Relaxed structures: Na2Al2As3

Biaxial strain was applied to Na2Al2As3 in the (010) plane. Positive strain is tensile. The atoms and the rest of the lattice relaxed, so that the only stress is the imposed one.

Na2Al2As3 (P21/c), relaxed in HSE06:
{"group": "P2_1/c", "cell": {"a": 13.122, "b": 6.723, "c": 14.472, "beta": 90.36}, "sites": [["Al", "4e", 0.0937, 0.7019, 0.7698], ["Al", "4e", 0.1892, 0.2359, 0.8272], ["Al", "4e", 0.316, 0.7117, 0.8344], ["Al", "4e", 0.4111, 0.2358, 0.7594], ["As", "4e", 0.0342, 0.0285, 0.8257], ["As", "4e", 0.1626, 0.5454, 0.9129], ["As", "4e", 0.2498, 0.7087, 0.6747], ["As", "4e", 0.2534, 0.1619, 0.1709], ["As", "4e", 0.3394, 0.0489, 0.8946], ["As", "4e", 0.4795, 0.5301, 0.842], ["Na", "4e", 0.0871, 0.0496, 0.6066], ["Na", "4e", 0.1386, 0.5561, 0.5092], ["Na", "4e", 0.3505, 0.0914, 0.5192], ["Na", "4e", 0.4334, 0.6033, 0.5839]]}

Na2Al2As3 (P21/c), relaxed in PBEsol:
{"group": "P2_1/c", "cell": {"a": 13.069, "b": 6.67, "c": 14.402, "beta": 90.09}, "sites": [["Al", "4e", 0.0948, 0.7057, 0.7702], ["Al", "4e", 0.1878, 0.2384, 0.8277], ["Al", "4e", 0.3161, 0.7139, 0.8348], ["Al", "4e", 0.41, 0.237, 0.7597], ["As", "4e", 0.0313, 0.0309, 0.8278], ["As", "4e", 0.1617, 0.5491, 0.9148], ["As", "4e", 0.2514, 0.7175, 0.6737], ["As", "4e", 0.2524, 0.1589, 0.1699], ["As", "4e", 0.3382, 0.0523, 0.897], ["As", "4e", 0.4803, 0.5307, 0.8433], ["Na", "4e", 0.0845, 0.0494, 0.6071], ["Na", "4e", 0.1379, 0.5528, 0.51], ["Na", "4e", 0.3494, 0.0844, 0.5201], ["Na", "4e", 0.4349, 0.5962, 0.5857]]}

Na2Al2As3 (P21/c), relaxed in r2SCAN:
{"group": "P2_1/c", "cell": {"a": 13.125, "b": 6.728, "c": 14.412, "beta": 90.31}, "sites": [["Al", "4e", 0.0935, 0.7043, 0.77], ["Al", "4e", 0.1896, 0.237, 0.8275], ["Al", "4e", 0.3157, 0.7142, 0.8347], ["Al", "4e", 0.411, 0.2367, 0.7595], ["As", "4e", 0.0346, 0.031, 0.8257], ["As", "4e", 0.1623, 0.5465, 0.9132], ["As", "4e", 0.2495, 0.7107, 0.6743], ["As", "4e", 0.2537, 0.1616, 0.17], ["As", "4e", 0.3394, 0.0504, 0.8954], ["As", "4e", 0.479, 0.5319, 0.8421], ["Na", "4e", 0.087, 0.0493, 0.6067], ["Na", "4e", 0.1389, 0.5566, 0.5094], ["Na", "4e", 0.3503, 0.0889, 0.5193], ["Na", "4e", 0.4332, 0.6004, 0.5852]]}

Na2Al2As3 (P21/c), -2.4% biaxial strain in the (010) plane, relaxed in HSE06:
{"group": "P2_1/c", "cell": {"a": 12.806, "b": 6.808, "c": 14.127, "beta": 90.35}, "sites": [["Al", "4e", 0.094, 0.7086, 0.7693], ["Al", "4e", 0.1888, 0.2447, 0.8281], ["Al", "4e", 0.3166, 0.7173, 0.8363], ["Al", "4e", 0.4131, 0.2437, 0.7579], ["As", "4e", 0.0346, 0.0323, 0.8264], ["As", "4e", 0.1604, 0.5508, 0.9156], ["As", "4e", 0.2528, 0.7141, 0.6727], ["As", "4e", 0.253, 0.1509, 0.169], ["As", "4e", 0.3407, 0.0532, 0.8945], ["As", "4e", 0.4805, 0.533, 0.8455], ["Na", "4e", 0.0869, 0.053, 0.6068], ["Na", "4e", 0.1355, 0.5572, 0.5102], ["Na", "4e", 0.3474, 0.0982, 0.5195], ["Na", "4e", 0.4343, 0.6302, 0.5715]]}

Na2Al2As3 (P21/c), -2.4% biaxial strain in the (010) plane, relaxed in PBEsol:
{"group": "P2_1/c", "cell": {"a": 12.755, "b": 6.771, "c": 14.055, "beta": 90.08}, "sites": [["Al", "4e", 0.095, 0.7132, 0.7695], ["Al", "4e", 0.1878, 0.2488, 0.8281], ["Al", "4e", 0.3167, 0.7202, 0.8366], ["Al", "4e", 0.4127, 0.2469, 0.7577], ["As", "4e", 0.0323, 0.0358, 0.828], ["As", "4e", 0.1596, 0.5551, 0.9172], ["As", "4e", 0.2527, 0.1461, 0.1677], ["As", "4e", 0.2543, 0.7234, 0.6716], ["As", "4e", 0.3398, 0.0572, 0.896], ["As", "4e", 0.4812, 0.5347, 0.8472], ["Na", "4e", 0.0853, 0.0546, 0.6074], ["Na", "4e", 0.1354, 0.5551, 0.5103], ["Na", "4e", 0.3459, 0.0934, 0.5202], ["Na", "4e", 0.4354, 0.6274, 0.5719]]}

Na2Al2As3 (P21/c), -2.4% biaxial strain in the (010) plane, relaxed in r2SCAN:
{"group": "P2_1/c", "cell": {"a": 12.811, "b": 6.812, "c": 14.065, "beta": 90.31}, "sites": [["Al", "4e", 0.0938, 0.7107, 0.7695], ["Al", "4e", 0.1893, 0.2455, 0.8283], ["Al", "4e", 0.3164, 0.7194, 0.8366], ["Al", "4e", 0.4129, 0.2445, 0.7578], ["As", "4e", 0.0349, 0.0347, 0.8264], ["As", "4e", 0.1602, 0.5515, 0.9158], ["As", "4e", 0.2524, 0.716, 0.6723], ["As", "4e", 0.2533, 0.1507, 0.1681], ["As", "4e", 0.3408, 0.0545, 0.8952], ["As", "4e", 0.48, 0.5347, 0.8457], ["Na", "4e", 0.0869, 0.0532, 0.607], ["Na", "4e", 0.1358, 0.5583, 0.5103], ["Na", "4e", 0.3472, 0.0962, 0.5196], ["Na", "4e", 0.4342, 0.6295, 0.5723]]}

Na2Al2As3 (P21/c), -1.2% biaxial strain in the (010) plane, relaxed in HSE06:
{"group": "P2_1/c", "cell": {"a": 12.964, "b": 6.762, "c": 14.3, "beta": 90.35}, "sites": [["Al", "4e", 0.0938, 0.7052, 0.7697], ["Al", "4e", 0.1889, 0.2401, 0.8278], ["Al", "4e", 0.3163, 0.7144, 0.8354], ["Al", "4e", 0.4118, 0.2392, 0.7588], ["As", "4e", 0.0342, 0.0304, 0.8262], ["As", "4e", 0.1615, 0.548, 0.9143], ["As", "4e", 0.2511, 0.7117, 0.6738], ["As", "4e", 0.253, 0.1566, 0.17], ["As", "4e", 0.3399, 0.0509, 0.8949], ["As", "4e", 0.48, 0.5311, 0.8435], ["Na", "4e", 0.0869, 0.0506, 0.6066], ["Na", "4e", 0.1369, 0.5563, 0.5099], ["Na", "4e", 0.3495, 0.0935, 0.5194], ["Na", "4e", 0.4336, 0.6116, 0.5795]]}

Na2Al2As3 (P21/c), -1.2% biaxial strain in the (010) plane, relaxed in PBEsol:
{"group": "P2_1/c", "cell": {"a": 12.912, "b": 6.717, "c": 14.228, "beta": 90.08}, "sites": [["Al", "4e", 0.0949, 0.7089, 0.77], ["Al", "4e", 0.1876, 0.2431, 0.828], ["Al", "4e", 0.3165, 0.7167, 0.8357], ["Al", "4e", 0.4107, 0.2405, 0.7589], ["As", "4e", 0.0316, 0.0328, 0.8279], ["As", "4e", 0.1608, 0.5516, 0.9161], ["As", "4e", 0.2521, 0.1532, 0.1688], ["As", "4e", 0.2526, 0.7202, 0.6727], ["As", "4e", 0.3386, 0.0542, 0.8971], ["As", "4e", 0.4808, 0.5316, 0.8447], ["Na", "4e", 0.0847, 0.0515, 0.6071], ["Na", "4e", 0.1364, 0.5542, 0.5102], ["Na", "4e", 0.3487, 0.0866, 0.5201], ["Na", "4e", 0.435, 0.6027, 0.5821]]}

Na2Al2As3 (P21/c), -1.2% biaxial strain in the (010) plane, relaxed in r2SCAN:
{"group": "P2_1/c", "cell": {"a": 12.968, "b": 6.767, "c": 14.238, "beta": 90.31}, "sites": [["Al", "4e", 0.0936, 0.7073, 0.7699], ["Al", "4e", 0.1893, 0.2411, 0.828], ["Al", "4e", 0.3161, 0.7168, 0.8357], ["Al", "4e", 0.4116, 0.24, 0.7589], ["As", "4e", 0.0346, 0.0327, 0.8261], ["As", "4e", 0.1613, 0.5489, 0.9146], ["As", "4e", 0.2507, 0.7135, 0.6734], ["As", "4e", 0.2532, 0.1565, 0.1691], ["As", "4e", 0.3399, 0.0523, 0.8957], ["As", "4e", 0.4795, 0.5329, 0.8435], ["Na", "4e", 0.0868, 0.0506, 0.6067], ["Na", "4e", 0.1372, 0.5572, 0.51], ["Na", "4e", 0.3495, 0.0909, 0.5195], ["Na", "4e", 0.4334, 0.6083, 0.5811]]}

Na2Al2As3 (P21/c), +1.2% biaxial strain in the (010) plane, relaxed in HSE06:
{"group": "P2_1/c", "cell": {"a": 13.279, "b": 6.687, "c": 14.648, "beta": 90.35}, "sites": [["Al", "4e", 0.0936, 0.6987, 0.7697], ["Al", "4e", 0.1895, 0.2317, 0.8264], ["Al", "4e", 0.3156, 0.7089, 0.8332], ["Al", "4e", 0.4106, 0.2326, 0.7598], ["As", "4e", 0.0344, 0.0266, 0.825], ["As", "4e", 0.1636, 0.5428, 0.9112], ["As", "4e", 0.2486, 0.7055, 0.6754], ["As", "4e", 0.2541, 0.1671, 0.1716], ["As", "4e", 0.3389, 0.0468, 0.8938], ["As", "4e", 0.4789, 0.529, 0.8406], ["Na", "4e", 0.0875, 0.0492, 0.6068], ["Na", "4e", 0.1409, 0.5562, 0.508], ["Na", "4e", 0.351, 0.0904, 0.5187], ["Na", "4e", 0.4335, 0.5986, 0.5876]]}

Na2Al2As3 (P21/c), +1.2% biaxial strain in the (010) plane, relaxed in PBEsol:
{"group": "P2_1/c", "cell": {"a": 13.226, "b": 6.626, "c": 14.574, "beta": 90.08}, "sites": [["Al", "4e", 0.0946, 0.7037, 0.7702], ["Al", "4e", 0.1879, 0.2349, 0.8271], ["Al", "4e", 0.3157, 0.712, 0.8339], ["Al", "4e", 0.4095, 0.2348, 0.7602], ["As", "4e", 0.0311, 0.0301, 0.8276], ["As", "4e", 0.1626, 0.5477, 0.9133], ["As", "4e", 0.2502, 0.7157, 0.6747], ["As", "4e", 0.2529, 0.1635, 0.171], ["As", "4e", 0.3377, 0.0514, 0.8965], ["As", "4e", 0.4798, 0.531, 0.8422], ["Na", "4e", 0.0844, 0.0487, 0.6071], ["Na", "4e", 0.1395, 0.5518, 0.5096], ["Na", "4e", 0.3496, 0.0826, 0.5201], ["Na", "4e", 0.4349, 0.5926, 0.5887]]}

Na2Al2As3 (P21/c), +1.2% biaxial strain in the (010) plane, relaxed in r2SCAN:
{"group": "P2_1/c", "cell": {"a": 13.283, "b": 6.693, "c": 14.584, "beta": 90.31}, "sites": [["Al", "4e", 0.0934, 0.7011, 0.7699], ["Al", "4e", 0.1898, 0.2331, 0.8267], ["Al", "4e", 0.3154, 0.7117, 0.8335], ["Al", "4e", 0.4105, 0.2337, 0.7599], ["As", "4e", 0.0347, 0.0292, 0.825], ["As", "4e", 0.1633, 0.5441, 0.9116], ["As", "4e", 0.2484, 0.7076, 0.675], ["As", "4e", 0.2543, 0.1667, 0.1708], ["As", "4e", 0.3389, 0.0485, 0.8946], ["As", "4e", 0.4784, 0.531, 0.8407], ["Na", "4e", 0.0873, 0.0486, 0.6068], ["Na", "4e", 0.1411, 0.5563, 0.5083], ["Na", "4e", 0.3508, 0.0878, 0.5189], ["Na", "4e", 0.4332, 0.5957, 0.5887]]}

Na2Al2As3 (P21/c), +2.4% biaxial strain in the (010) plane, relaxed in HSE06:
{"group": "P2_1/c", "cell": {"a": 13.436, "b": 6.657, "c": 14.821, "beta": 90.35}, "sites": [["Al", "4e", 0.0935, 0.6957, 0.7694], ["Al", "4e", 0.1899, 0.228, 0.8251], ["Al", "4e", 0.3152, 0.7064, 0.8317], ["Al", "4e", 0.4101, 0.23, 0.7598], ["As", "4e", 0.0349, 0.0249, 0.824], ["As", "4e", 0.1648, 0.5403, 0.9092], ["As", "4e", 0.2474, 0.7025, 0.6757], ["As", "4e", 0.2549, 0.1719, 0.1719], ["As", "4e", 0.3384, 0.0451, 0.8925], ["As", "4e", 0.4781, 0.5282, 0.8392], ["Na", "4e", 0.0879, 0.0498, 0.6073], ["Na", "4e", 0.1438, 0.557, 0.5061], ["Na", "4e", 0.3511, 0.0901, 0.5178], ["Na", "4e", 0.4339, 0.5964, 0.5914]]}

Na2Al2As3 (P21/c), +2.4% biaxial strain in the (010) plane, relaxed in PBEsol:
{"group": "P2_1/c", "cell": {"a": 13.382, "b": 6.585, "c": 14.746, "beta": 90.08}, "sites": [["Al", "4e", 0.0946, 0.7003, 0.7701], ["Al", "4e", 0.1881, 0.2303, 0.8264], ["Al", "4e", 0.3153, 0.7089, 0.8327], ["Al", "4e", 0.4088, 0.2312, 0.7606], ["As", "4e", 0.0311, 0.028, 0.827], ["As", "4e", 0.1637, 0.5449, 0.9117], ["As", "4e", 0.2491, 0.7126, 0.6753], ["As", "4e", 0.2534, 0.169, 0.1717], ["As", "4e", 0.3371, 0.0493, 0.8958], ["As", "4e", 0.4793, 0.5296, 0.8406], ["Na", "4e", 0.0844, 0.0485, 0.6076], ["Na", "4e", 0.1416, 0.5518, 0.5087], ["Na", "4e", 0.35, 0.0809, 0.5197], ["Na", "4e", 0.4354, 0.5872, 0.5929]]}

Na2Al2As3 (P21/c), +2.4% biaxial strain in the (010) plane, relaxed in r2SCAN:
{"group": "P2_1/c", "cell": {"a": 13.441, "b": 6.663, "c": 14.757, "beta": 90.31}, "sites": [["Al", "4e", 0.0933, 0.6982, 0.7696], ["Al", "4e", 0.1902, 0.2295, 0.8255], ["Al", "4e", 0.315, 0.7092, 0.8321], ["Al", "4e", 0.41, 0.2311, 0.7599], ["As", "4e", 0.0352, 0.0275, 0.824], ["As", "4e", 0.1645, 0.5416, 0.9097], ["As", "4e", 0.2472, 0.7046, 0.6754], ["As", "4e", 0.2551, 0.1713, 0.1711], ["As", "4e", 0.3384, 0.0468, 0.8934], ["As", "4e", 0.4777, 0.5301, 0.8393], ["Na", "4e", 0.0878, 0.0487, 0.6073], ["Na", "4e", 0.144, 0.5568, 0.5066], ["Na", "4e", 0.351, 0.0875, 0.5181], ["Na", "4e", 0.4336, 0.5935, 0.5923]]}

Na2Al2As3 (P21/c), +2.4% biaxial strain in the (010) plane, other dimensions held, relaxed in HSE06:
{"group": "P2_1/c", "cell": {"a": 13.436, "b": 6.723, "c": 14.821, "beta": 90.35}, "sites": [["Al", "4e", 0.0933, 0.6944, 0.7691], ["Al", "4e", 0.1905, 0.2285, 0.8243], ["Al", "4e", 0.3152, 0.7061, 0.8311], ["Al", "4e", 0.4105, 0.2306, 0.7592], ["As", "4e", 0.0366, 0.0239, 0.8224], ["As", "4e", 0.165, 0.5388, 0.9085], ["As", "4e", 0.247, 0.6991, 0.6751], ["As", "4e", 0.2556, 0.1713, 0.1711], ["As", "4e", 0.3386, 0.0438, 0.891], ["As", "4e", 0.4776, 0.5278, 0.8388], ["Na", "4e", 0.0895, 0.0496, 0.6072], ["Na", "4e", 0.1448, 0.5592, 0.5044], ["Na", "4e", 0.3519, 0.0938, 0.5166], ["Na", "4e", 0.4338, 0.5994, 0.5909]]}

Na2Al2As3 (P21/c), +2.4% biaxial strain in the (010) plane, other dimensions held, relaxed in PBEsol:
{"group": "P2_1/c", "cell": {"a": 13.382, "b": 6.67, "c": 14.746, "beta": 90.08}, "sites": [["Al", "4e", 0.0943, 0.7002, 0.7698], ["Al", "4e", 0.1887, 0.2324, 0.8256], ["Al", "4e", 0.3152, 0.7099, 0.8322], ["Al", "4e", 0.4093, 0.2334, 0.7598], ["As", "4e", 0.033, 0.0282, 0.8253], ["As", "4e", 0.1639, 0.5445, 0.9109], ["As", "4e", 0.2487, 0.7094, 0.6748], ["As", "4e", 0.2541, 0.167, 0.171], ["As", "4e", 0.3373, 0.0489, 0.8939], ["As", "4e", 0.4786, 0.5304, 0.8402], ["Na", "4e", 0.0862, 0.0488, 0.6076], ["Na", "4e", 0.1421, 0.5541, 0.5074], ["Na", "4e", 0.3507, 0.0855, 0.5185], ["Na", "4e", 0.4352, 0.5918, 0.5921]]}

Na2Al2As3 (P21/c), +2.4% biaxial strain in the (010) plane, other dimensions held, relaxed in r2SCAN:
{"group": "P2_1/c", "cell": {"a": 13.441, "b": 6.729, "c": 14.757, "beta": 90.31}, "sites": [["Al", "4e", 0.0931, 0.6971, 0.7693], ["Al", "4e", 0.1907, 0.2302, 0.8247], ["Al", "4e", 0.315, 0.709, 0.8315], ["Al", "4e", 0.4103, 0.2318, 0.7593], ["As", "4e", 0.0367, 0.0267, 0.8225], ["As", "4e", 0.1647, 0.5404, 0.909], ["As", "4e", 0.2468, 0.7016, 0.6748], ["As", "4e", 0.2556, 0.1704, 0.1704], ["As", "4e", 0.3385, 0.0457, 0.8919], ["As", "4e", 0.4772, 0.5298, 0.8389], ["Na", "4e", 0.0893, 0.0485, 0.6072], ["Na", "4e", 0.1448, 0.5588, 0.5051], ["Na", "4e", 0.3517, 0.0911, 0.5169], ["Na", "4e", 0.4335, 0.5961, 0.5919]]}
